Relaxed structures: Pb5Cd2Se2Te5

In Pb5Cd2Se2Te5, one Te atom in 15 (site 4 of 5) was replaced by S, As or Sb. All runs used one cell of 42 atoms, in which the atoms and the lattice relaxed.

Pb5Cd2Se2Te5 (Cm), relaxed in r2SCAN:
{"group": "Cm", "cell": {"a": 7.721, "b": 4.452, "c": 25.603, "beta": 95.71}, "sites": [["Cd", "2a", 0.0011, 0.5, 0.5044], ["Cd", "2a", 0.0721, 0, 0.2187], ["Pb", "2a", 0.1403, 0.5, 0.9214], ["Pb", "2a", 0.2108, 0, 0.631], ["Pb", "2a", 0.2869, 0.5, 0.362], ["Pb", "2a", 0.3578, 0, 0.0753], ["Pb", "2a", 0.429, 0.5, 0.7853], ["Se", "2a", 0.2853, 0, 0.8538], ["Se", "2a", 0.3565, 0.5, 0.5625], ["Te", "2a", 0.0708, 0.5, 0.7084], ["Te", "2a", 0.1456, 0, 0.4402], ["Te", "2a", 0.2169, 0.5, 0.1538], ["Te", "2a", 0.4272, 0, 0.2844], ["Te", "2a", 0.4995, 0.5, 0.9989]]}

Pb5Cd2Se2Te5 (Cm), relaxed in PBE0:
{"group": "Cm", "cell": {"a": 7.707, "b": 4.447, "c": 25.513, "beta": 95.78}, "sites": [["Cd", "2a", 0.0004, 0.5, 0.5038], ["Cd", "2a", 0.0726, 0, 0.2184], ["Pb", "2a", 0.1407, 0.5, 0.9214], ["Pb", "2a", 0.2099, 0, 0.6308], ["Pb", "2a", 0.2868, 0.5, 0.3617], ["Pb", "2a", 0.3585, 0, 0.0752], ["Pb", "2a", 0.4283, 0.5, 0.7852], ["Se", "2a", 0.2854, 0, 0.8541], ["Se", "2a", 0.3555, 0.5, 0.5626], ["Te", "2a", 0.0002, 0, 0.9994], ["Te", "2a", 0.0703, 0.5, 0.7086], ["Te", "2a", 0.1456, 0, 0.4401], ["Te", "2a", 0.2182, 0.5, 0.1542], ["Te", "2a", 0.4275, 0, 0.2846]]}

Pb5Cd2Se2Te5 (Cm), relaxed in HSE06:
{"group": "Cm", "cell": {"a": 7.708, "b": 4.447, "c": 25.511, "beta": 95.77}, "sites": [["Cd", "2a", 0.0005, 0.5, 0.504], ["Cd", "2a", 0.0726, 0, 0.2185], ["Pb", "2a", 0.1407, 0.5, 0.9214], ["Pb", "2a", 0.21, 0, 0.631], ["Pb", "2a", 0.2869, 0.5, 0.3618], ["Pb", "2a", 0.3584, 0, 0.0752], ["Pb", "2a", 0.4284, 0.5, 0.7853], ["Se", "2a", 0.2854, 0, 0.854], ["Se", "2a", 0.3555, 0.5, 0.5626], ["Te", "2a", 0.0001, 0, 0.9992], ["Te", "2a", 0.0703, 0.5, 0.7086], ["Te", "2a", 0.1456, 0, 0.4399], ["Te", "2a", 0.2181, 0.5, 0.154], ["Te", "2a", 0.4275, 0, 0.2846]]}

S substituting for Te (site 4 of 5) in Pb5Cd2Se2Te5 (Cm), 1 in 15, relaxed in r2SCAN:
42
Lattice="-6.6798 -3.8566 0.0097 6.6725 -3.8439 -0.0048 2.199 1.2696 25.3804" pbc="T T T"
Pb -0.009 -5.139 2.04
Pb 4.44 -5.13 2.035
Pb 2.216 -1.286 2.035
Se -0.004 -2.568 3.647
Se -4.455 -2.572 3.688
Se 4.447 -2.564 3.678
Pb -2.22 -3.847 5.525
Pb 2.21 -3.844 5.52
Pb -0.002 -0.012 5.52
Te -0.001 -5.193 7.406
Te 4.396 -5.097 7.401
Te 2.281 -1.248 7.397
Pb 0.003 -2.564 9.401
Pb -4.457 -2.573 9.501
Pb 4.445 -2.565 9.492
Se -2.088 -3.771 11.108
Se 2.107 -3.776 11.104
Se 0.005 -0.136 11.104
Cd -0.013 -4.826 12.789
Cd 1.93 -1.451 12.797
Cd -1.964 -1.446 12.789
Te 2.21 -6.418 14.088
Te 4.441 -2.569 14.083
S -0.009 -2.571 14.283
Pb -2.223 -3.849 16.149
Pb 2.165 -3.842 16.136
Pb -0.023 -0.053 16.136
Te -0.016 -5.17 18.045
Te 4.409 -5.121 18.04
Te 2.243 -1.271 18.043
Cd -0.047 -2.593 19.842
Cd 4.409 -2.584 19.842
Cd -4.491 -2.594 19.852
Te -2.266 -3.874 21.393
Te 2.174 -3.87 21.383
Te -0.043 -0.03 21.383
Pb -0.04 -5.153 23.483
Pb -2.261 -1.307 23.483
Pb 2.185 -1.304 23.478
Te -0.037 -2.587 25.35
Te 4.412 -2.581 25.349
Te 2.192 1.263 25.349

S substituting for Te (site 4 of 5) in Pb5Cd2Se2Te5 (Cm), 1 in 15, relaxed in PBEsol:
42
Lattice="-6.5889 -3.8041 0.0055 6.5836 -3.7949 -0.0028 2.1805 1.2589 24.9447" pbc="T T T"
Pb -0.006 -5.07 1.979
Pb 4.383 -5.063 1.976
Pb 2.193 -1.266 1.976
Se 0.001 -2.531 3.629
Se 4.391 -2.529 3.649
Se -4.391 -2.535 3.655
Pb -2.185 -3.794 5.404
Pb 2.186 -3.791 5.401
Pb 0.003 -0.009 5.401
Te 0.002 -5.105 7.314
Te 4.356 -5.039 7.312
Te 2.237 -1.241 7.306
Pb -4.39 -2.537 9.311
Pb 0.004 -2.53 9.257
Pb 4.389 -2.527 9.305
Se 2.124 -3.753 10.97
Se -2.102 -3.745 10.972
Se 0.005 -0.083 10.97
Cd -0.007 -4.813 12.521
Cd -1.979 -1.398 12.521
Cd 1.941 -1.411 12.537
Te 2.174 -6.34 13.885
Te 4.373 -2.54 13.882
S -0.021 -2.544 14.049
Pb -2.144 -3.77 15.829
Pb 2.111 -3.768 15.825
Pb -0.015 -0.086 15.825
Te -0.023 -5.118 17.765
Te 4.333 -5.054 17.763
Te 2.215 -1.253 17.766
Cd -0.02 -2.543 19.412
Cd -4.411 -2.548 19.469
Cd 4.37 -2.54 19.463
Te -2.207 -3.806 21.034
Te 2.162 -3.806 21.029
Te -0.022 -0.023 21.029
Pb -0.023 -5.079 23.042
Pb 4.366 -5.073 23.04
Pb 2.175 -1.276 23.037
Te -0.018 -2.542 24.934
Te 4.371 -2.539 24.937
Te 2.18 1.256 24.937

S substituting for Te (site 4 of 5) in Pb5Cd2Se2Te5 (Cm), 1 in 15, relaxed in PBE0:
42
Lattice="-6.6711 -3.8516 0.0118 6.6635 -3.8383 -0.0059 2.1901 1.2645 25.3856" pbc="T T T"
Pb 4.435 -5.121 2.05
Pb -0.006 -5.131 2.056
Pb 2.215 -1.283 2.05
Se -0.007 -2.566 3.621
Se -4.452 -2.57 3.663
Se 4.438 -2.562 3.651
Pb -2.218 -3.842 5.548
Pb 2.202 -3.839 5.541
Pb -0.005 -0.016 5.541
Te -0.005 -5.193 7.388
Te 4.382 -5.089 7.382
Te 2.28 -1.245 7.38
Pb 0.001 -2.561 9.399
Pb -4.453 -2.57 9.535
Pb 4.437 -2.563 9.523
Se -2.081 -3.763 11.08
Se 2.087 -3.765 11.081
Se 0.002 -0.153 11.081
Cd -0.016 -4.803 12.836
Cd -1.949 -1.455 12.836
Cd 1.923 -1.451 12.837
Te -4.443 -2.566 14.068
Te 4.446 -2.556 14.056
S 0 -2.562 14.279
Pb -2.241 -3.855 16.175
Pb 2.174 -3.848 16.162
Pb -0.027 -0.036 16.162
Te -0.004 -5.158 18.027
Te 4.413 -5.106 18.021
Te 2.247 -1.264 18.023
Cd -4.504 -2.601 19.891
Cd -0.064 -2.599 19.902
Cd 4.385 -2.592 19.879
Te -2.281 -3.879 21.37
Te 2.158 -3.873 21.362
Te -0.057 -0.037 21.362
Pb -0.049 -5.149 23.507
Pb -2.265 -1.31 23.507
Pb 2.174 -1.307 23.502
Te -0.048 -2.589 25.33
Te 4.396 -2.585 25.329
Te 2.178 1.257 25.329

S substituting for Te (site 4 of 5) in Pb5Cd2Se2Te5 (Cm), 1 in 15, relaxed in HSE06:
42
Lattice="-6.6698 -3.8508 0.0074 6.6642 -3.8411 -0.0037 2.2021 1.2714 25.3301" pbc="T T T"
Pb -0.003 -5.13 2.038
Pb 4.44 -5.123 2.034
Pb 2.216 -1.284 2.034
Se -0.002 -2.564 3.628
Se -4.447 -2.567 3.667
Se 4.443 -2.561 3.659
Pb -2.215 -3.842 5.516
Pb 2.209 -3.84 5.514
Pb -0.001 -0.011 5.514
Te 0 -5.191 7.38
Te 4.389 -5.09 7.376
Te 2.283 -1.245 7.373
Pb 0.004 -2.56 9.378
Pb 2.214 -6.409 9.481
Pb 4.441 -2.564 9.477
Se -2.081 -3.764 11.07
Se 2.096 -3.768 11.069
Se 0.005 -0.145 11.069
Cd -0.012 -4.804 12.785
Cd -1.947 -1.453 12.785
Cd 1.924 -1.452 12.788
Te 4.44 -2.563 14.048
Te 2.214 -6.409 14.052
S -0.005 -2.566 14.263
Pb -2.226 -3.848 16.125
Pb 2.178 -3.843 16.117
Pb -0.02 -0.037 16.117
Te -0.01 -5.162 18.001
Te 4.408 -5.113 17.997
Te 2.244 -1.268 17.999
Cd -4.482 -2.588 19.826
Cd -0.042 -2.587 19.826
Cd 4.407 -2.582 19.819
Te -2.256 -3.866 21.338
Te 2.178 -3.862 21.332
Te -0.036 -0.027 21.332
Pb -0.032 -5.142 23.442
Pb -2.25 -1.301 23.442
Pb 2.19 -1.298 23.439
Te -0.029 -2.58 25.287
Te 4.414 -2.576 25.288
Te 2.196 1.267 25.288

As substituting for Te (site 4 of 5) in Pb5Cd2Se2Te5 (Cm), 1 in 15, relaxed in r2SCAN (doubtful: the cells may differ in a second way, such as a distortion that only some of them made, so their differences needn't come from the stated change):
42
Lattice="-6.8422 -3.9504 0.1734 6.6937 -3.6931 -0.0867 1.7876 1.0321 25.5818" pbc="T T T"
Pb 2.201 -1.248 2.047
Pb -0.132 -5.114 2.132
Pb -2.313 -1.336 2.132
Se 4.523 -2.424 3.593
Se 0.007 -2.515 3.678
Se -4.498 -2.6 3.766
Pb 2.188 -3.775 5.571
Pb 0.007 0.004 5.571
Pb -2.318 -3.858 5.65
Te 4.548 -4.925 7.372
Te 2.38 -1.145 7.354
Te 0.042 -5.022 7.459
Pb 0.039 -2.497 9.532
Pb 4.482 -2.471 9.494
Pb 2.134 -6.305 9.581
Se 6.884 -3.564 11.03
Se 2.389 -3.679 11.117
Se -2.042 -3.698 11.181
Cd -0.531 -5.173 13.044
Cd -2.563 -1.652 13.044
Cd 1.551 -1.624 12.98
Te 4.167 -2.629 14.244
Te -4.854 -2.806 14.418
As -0.388 -2.743 14.422
Pb 1.631 -3.944 16.284
Pb -0.418 -0.394 16.284
Pb -2.658 -4.054 16.425
Te -0.344 -5.271 18.248
Te 4.139 -5.135 18.161
Te 2.03 -1.347 18.156
Cd -0.857 -3.014 20.142
Cd 3.66 -2.916 20.121
Cd -5.356 -3.101 20.294
Te 1.482 -4.173 21.626
Te -0.691 -0.408 21.626
Te -3.014 -4.26 21.724
Pb 6.098 -1.523 23.647
Pb 3.763 -5.38 23.734
Pb 1.585 -1.604 23.742
Te 8.42 -2.695 25.449
Te 3.909 -2.783 25.536
Te -0.608 -2.87 25.623

As substituting for Te (site 4 of 5) in Pb5Cd2Se2Te5 (Cm), 1 in 15, relaxed in PBEsol:
42
Lattice="-6.6209 -3.8226 0.0367 6.5739 -3.7412 -0.0184 2.1022 1.2137 25.0132" pbc="T T T"
Pb -0.025 -5.037 1.984
Pb -2.199 -1.271 1.984
Pb 2.205 -1.239 1.966
Se 4.415 -2.475 3.643
Se -4.381 -2.53 3.68
Se 0.02 -2.501 3.658
Pb -2.197 -3.781 5.425
Pb 2.192 -3.759 5.408
Pb 0.016 0.01 5.408
Te 0.023 -5.018 7.348
Te 4.415 -4.981 7.33
Te 2.26 -1.208 7.302
Pb -4.402 -2.555 9.339
Pb 0.015 -2.504 9.306
Pb 4.383 -2.481 9.302
Se 2.247 -3.754 11.021
Se -2.083 -3.715 10.985
Se 6.622 -3.687 11.003
Cd -0.095 -4.968 12.517
Cd -2.175 -1.366 12.517
Cd 1.812 -1.466 12.648
Te -4.517 -2.639 14.039
Te 4.253 -2.538 14.003
As -0.207 -2.631 14.057
Pb 1.92 -3.767 15.846
Pb -0.126 -0.222 15.846
Pb -2.218 -3.793 15.907
Te 4.212 -5.042 17.846
Te -0.132 -5.164 17.865
Te 2.092 -1.305 17.851
Cd -0.14 -2.593 19.443
Cd -4.535 -2.622 19.537
Cd 4.258 -2.562 19.5
Te -2.352 -3.87 21.122
Te 2.028 -3.841 21.114
Te -0.137 -0.091 21.114
Pb -0.149 -5.118 23.115
Pb 4.242 -5.08 23.097
Pb 2.078 -1.312 23.099
Te 2.057 -6.347 25.029
Te -0.12 -2.581 25.023
Te 4.281 -2.555 25.01

As substituting for Te (site 4 of 5) in Pb5Cd2Se2Te5 (Cm), 1 in 15, relaxed in HSE06 (doubtful: the cells may differ in a second way, such as a distortion that only some of them made, so their differences needn't come from the stated change):
42
Lattice="-6.8275 -3.9419 0.1864 6.6827 -3.6911 -0.0932 1.7469 1.0086 25.5573" pbc="T T T"
Pb 2.198 -1.247 2.041
Pb -0.128 -5.106 2.135
Pb -2.306 -1.332 2.135
Se 4.514 -2.424 3.579
Se 0.006 -2.513 3.67
Se -4.491 -2.596 3.766
Pb 6.69 -3.685 5.472
Pb 2.188 -3.771 5.565
Pb -2.309 -3.85 5.652
Te 2.378 -1.143 7.339
Te 0.048 -5.016 7.45
Te 4.542 -4.916 7.357
Pb 0.042 -2.492 9.519
Pb 4.475 -2.468 9.477
Pb 2.135 -6.298 9.571
Se 6.885 -3.562 10.995
Se 2.392 -3.664 11.088
Se -2.027 -3.687 11.182
Cd 1.527 -1.635 12.969
Cd -0.562 -5.188 13.051
Cd -2.595 -1.667 13.051
Te 4.139 -2.655 14.245
Te 1.805 -6.495 14.338
As -0.405 -2.75 14.421
Pb 1.601 -3.947 16.28
Pb -0.439 -0.415 16.28
Pb -2.678 -4.063 16.421
Te 4.105 -5.142 18.13
Te 2.017 -1.352 18.138
Te -0.367 -5.282 18.223
Cd -0.905 -3.039 20.143
Cd 3.603 -2.945 20.115
Cd -5.397 -3.124 20.301
Te 1.431 -4.197 21.608
Te -0.74 -0.437 21.608
Te -3.052 -4.279 21.717
Pb 6.043 -1.548 23.626
Pb 3.715 -5.401 23.719
Pb 1.54 -1.627 23.73
Te 3.858 -2.806 25.505
Te 1.678 0.969 25.505
Te -0.65 -2.892 25.599

Sb substituting for Te (site 4 of 5) in Pb5Cd2Se2Te5 (Cm), 1 in 15, spin-polarized, relaxed in r2SCAN:
42
Lattice="-6.676 -3.8544 0.0052 6.6739 -3.8507 -0.0026 2.2107 1.2763 25.4349" pbc="T T T"
Te -2.226 -3.853 0.02
Te 2.224 -3.852 0.026
Te 0 0 0.026
Pb -0.006 -5.147 1.996
Pb 4.438 -5.134 1.993
Pb 2.226 -1.283 1.994
Se 2.224 -6.418 3.715
Se 0.003 -2.566 3.739
Se 4.452 -2.567 3.713
Pb -2.223 -3.851 5.47
Pb 2.22 -3.849 5.465
Pb 0 -0.005 5.465
Te 0.002 -5.107 7.428
Te -2.197 -1.297 7.428
Te 2.205 -1.295 7.428
Pb -4.451 -2.569 9.431
Pb -0.004 -2.57 9.357
Pb 4.449 -2.567 9.425
Se -2.319 -3.907 11.157
Se 2.332 -3.903 11.156
Se 6.684 -3.732 11.154
Cd -0.008 -5.138 12.649
Cd -2.23 -1.29 12.649
Cd 2.215 -1.289 12.642
Sb -0.016 -2.577 14.117
Te -4.465 -2.581 14.363
Te 4.432 -2.573 14.358
Pb -2.148 -3.808 16.169
Pb 2.128 -3.809 16.17
Pb -0.011 -0.105 16.17
Te -0.018 -5.194 18.2
Te 4.391 -5.122 18.198
Te 2.24 -1.275 18.195
Cd -0.016 -2.577 19.812
Cd 4.432 -2.577 19.849
Cd -4.468 -2.58 19.854
Te -2.234 -3.858 21.514
Te 2.198 -3.855 21.516
Te -0.016 -0.021 21.516
Pb -0.021 -5.15 23.506
Pb 4.427 -5.146 23.504
Pb 2.208 -1.293 23.501

Sb substituting for Te (site 4 of 5) in Pb5Cd2Se2Te5 (Cm), 1 in 15, spin-polarized, relaxed in PBEsol:
42
Lattice="-6.5934 -3.8067 0.0109 6.5876 -3.7967 -0.0055 2.1665 1.2508 25.0641" pbc="T T T"
Te -2.202 -3.804 0.016
Te 2.191 -3.802 0.021
Te -0.003 -0.001 0.021
Pb -0.011 -5.072 1.975
Pb -2.204 -1.274 1.975
Pb 2.193 -1.267 1.97
Se 2.192 -6.332 3.669
Se 0.002 -2.532 3.682
Se 4.394 -2.532 3.663
Pb -2.207 -3.808 5.397
Pb 2.195 -3.802 5.391
Pb 6.586 -3.795 5.385
Te 0 -5.042 7.334
Te -2.173 -1.279 7.334
Te 2.18 -1.275 7.331
Pb -4.399 -2.539 9.281
Pb -0.013 -2.541 9.28
Pb 4.389 -2.533 9.27
Se -2.252 -3.834 11.015
Se 2.268 -3.828 11.01
Se 6.601 -3.719 11.005
Cd 4.369 -5.07 12.446
Cd 2.179 -1.276 12.448
Cd -0.018 -5.085 12.451
Sb -0.035 -2.554 13.927
Te -4.421 -2.558 14.138
Te 4.362 -2.543 14.127
Pb -2.131 -3.764 15.947
Pb 2.086 -3.763 15.94
Pb -0.021 -0.112 15.94
Te -0.032 -5.142 17.929
Te 4.313 -5.054 17.923
Te 2.2 -1.263 17.927
Cd -0.033 -2.552 19.514
Cd -4.427 -2.555 19.578
Cd 4.361 -2.549 19.567
Te -2.224 -3.817 21.183
Te 2.144 -3.815 21.184
Te -0.038 -0.036 21.184
Pb -0.041 -5.095 23.164
Pb 4.349 -5.084 23.159
Pb 2.166 -1.283 23.159
